Relaxed structures: Nb5Pd2

Films of Nb5Pd2 with (100) faces were cut to different thicknesses. Each has the bulk's composition, and bare surfaces. The in-plane lattice was held at the bulk's, and all atoms relaxed.

The (100) surface of Nb5Pd2 (I4/mmm), 4.9 Å film, relaxed in r2SCAN:
21
Lattice="3.3022 0 0 0 22.0148 0 0 0 16.2795" pbc="T T F"
Pd 1.651 4.575 6.498
Pd 1.651 17.44 6.498
Nb 1.651 1.656 6.696
Nb 1.651 7.734 6.73
Nb 1.651 11.007 6.7
Nb 1.651 14.281 6.73
Nb 1.651 20.359 6.696
Nb 0 0 8.14
Nb 0 3.304 8.14
Pd 0 6.117 8.14
Nb 0 9.335 8.14
Nb 0 12.679 8.14
Pd 0 15.898 8.14
Nb 0 18.711 8.14
Nb 1.651 7.734 9.55
Nb 1.651 14.281 9.55
Nb 1.651 1.656 9.584
Nb 1.651 11.007 9.58
Nb 1.651 20.359 9.584
Pd 1.651 4.575 9.781
Pd 1.651 17.44 9.781

The (100) surface of Nb5Pd2 (I4/mmm), 4.9 Å film, relaxed in PBEsol:
21
Lattice="3.2796 0 0 0 21.767 0 0 0 16.2795" pbc="T T F"
Pd 1.64 4.588 6.524
Pd 1.64 17.179 6.524
Nb 1.64 1.653 6.703
Nb 1.64 7.653 6.698
Nb 1.64 10.883 6.699
Nb 1.64 14.114 6.698
Nb 1.64 20.114 6.703
Nb 0 0 8.14
Nb 0 3.282 8.14
Pd 0 6.1 8.14
Nb 0 9.221 8.14
Nb 0 12.546 8.14
Pd 0 15.667 8.14
Nb 0 18.485 8.14
Nb 1.64 1.653 9.576
Nb 1.64 7.653 9.582
Nb 1.64 10.883 9.581
Nb 1.64 14.114 9.582
Nb 1.64 20.114 9.576
Pd 1.64 4.588 9.756
Pd 1.64 17.179 9.756

The (100) surface of Nb5Pd2 (I4/mmm), 6.6 Å film, relaxed in r2SCAN:
28
Lattice="3.3022 0 0 0 22.0148 0 0 0 17.9192" pbc="T T F"
Nb 1.651 11.007 6.371
Pd 1.651 4.684 6.54
Pd 1.651 17.331 6.54
Nb 1.651 1.654 6.662
Nb 1.651 7.995 6.665
Nb 1.651 14.02 6.665
Nb 1.651 20.361 6.662
Nb 0 0 8.111
Nb 0 3.344 8.128
Pd 0 6.305 8.051
Nb 0 9.431 8.137
Nb 0 12.584 8.137
Pd 0 15.71 8.051
Nb 0 18.671 8.128
Nb 1.651 1.576 9.782
Nb 1.651 7.664 9.791
Nb 1.651 11.007 9.808
Nb 1.651 14.351 9.791
Nb 1.651 20.438 9.782
Pd 1.651 4.702 9.869
Pd 1.651 17.312 9.869
Nb 0 3.012 11.254
Nb 0 9.353 11.257
Nb 0 12.661 11.257
Nb 0 19.003 11.254
Pd 0 6.324 11.379
Pd 0 15.691 11.379
Nb 0 0 11.548

The (100) surface of Nb5Pd2 (I4/mmm), 6.6 Å film, relaxed in PBEsol:
28
Lattice="3.2796 0 0 0 21.767 0 0 0 17.9192" pbc="T T F"
Pd 1.64 4.708 6.533
Nb 1.64 10.883 6.491
Pd 1.64 17.059 6.533
Nb 1.64 1.714 6.565
Nb 1.64 20.053 6.565
Nb 1.64 7.99 6.727
Nb 1.64 13.777 6.727
Nb 0 0 7.962
Nb 0 3.333 8.066
Pd 0 6.268 8.083
Pd 0 15.499 8.083
Nb 0 18.434 8.066
Nb 0 9.343 8.281
Nb 0 12.424 8.281
Nb 1.64 1.541 9.638
Nb 1.64 20.226 9.638
Pd 1.64 4.615 9.836
Pd 1.64 17.152 9.836
Nb 1.64 7.55 9.853
Nb 1.64 14.217 9.853
Nb 1.64 10.883 9.957
Nb 0 2.893 11.193
Nb 0 18.874 11.193
Nb 0 0 11.429
Pd 0 6.175 11.386
Nb 0 9.17 11.355
Nb 0 12.597 11.355
Pd 0 15.592 11.386

The (100) surface of Nb5Pd2 (I4/mmm), 8.2 Å film, relaxed in r2SCAN:
35
Lattice="3.3022 0 0 0 22.0148 0 0 0 19.559" pbc="T T F"
Pd 1.651 4.65 6.495
Pd 1.651 17.365 6.495
Nb 1.651 11.007 6.639
Nb 1.651 1.666 6.672
Nb 1.651 7.821 6.684
Nb 1.651 14.194 6.684
Nb 1.651 20.349 6.672
Pd 0 6.233 8.027
Pd 0 15.782 8.027
Nb 0 0 8.1
Nb 0 3.319 8.087
Nb 0 9.336 8.122
Nb 0 12.679 8.122
Nb 0 18.696 8.087
Nb 1.651 1.603 9.779
Pd 1.651 4.69 9.779
Nb 1.651 7.601 9.779
Nb 1.651 11.007 9.779
Nb 1.651 14.414 9.779
Pd 1.651 17.325 9.779
Nb 1.651 20.412 9.779
Nb 0 9.336 11.437
Nb 0 12.679 11.437
Nb 0 0 11.459
Nb 0 3.319 11.472
Pd 0 6.233 11.532
Pd 0 15.782 11.532
Nb 0 18.696 11.472
Nb 1.651 1.666 12.887
Nb 1.651 7.821 12.875
Nb 1.651 11.007 12.92
Nb 1.651 14.194 12.875
Nb 1.651 20.349 12.887
Pd 1.651 4.65 13.064
Pd 1.651 17.365 13.064

The (100) surface of Nb5Pd2 (I4/mmm), 8.2 Å film, relaxed in PBEsol:
35
Lattice="3.2796 0 0 0 21.767 0 0 0 19.559" pbc="T T F"
Pd 1.64 4.615 6.512
Pd 1.64 17.152 6.512
Nb 1.64 1.648 6.687
Nb 1.64 7.717 6.693
Nb 1.64 10.883 6.672
Nb 1.64 14.05 6.693
Nb 1.64 20.119 6.687
Nb 0 0 8.119
Nb 0 3.283 8.093
Pd 0 6.158 8.051
Nb 0 9.228 8.133
Nb 0 12.539 8.133
Pd 0 15.609 8.051
Nb 0 18.484 8.093
Nb 1.64 1.59 9.779
Pd 1.64 4.636 9.779
Nb 1.64 7.52 9.779
Nb 1.64 10.883 9.779
Nb 1.64 14.247 9.779
Pd 1.64 17.131 9.779
Nb 1.64 20.177 9.779
Nb 0 0 11.44
Nb 0 9.228 11.426
Nb 0 12.539 11.426
Nb 0 3.283 11.466
Pd 0 6.158 11.508
Pd 0 15.609 11.508
Nb 0 18.484 11.466
Nb 1.64 1.648 12.872
Nb 1.64 7.717 12.866
Nb 1.64 10.883 12.887
Nb 1.64 14.05 12.866
Nb 1.64 20.119 12.872
Pd 1.64 4.615 13.047
Pd 1.64 17.152 13.047
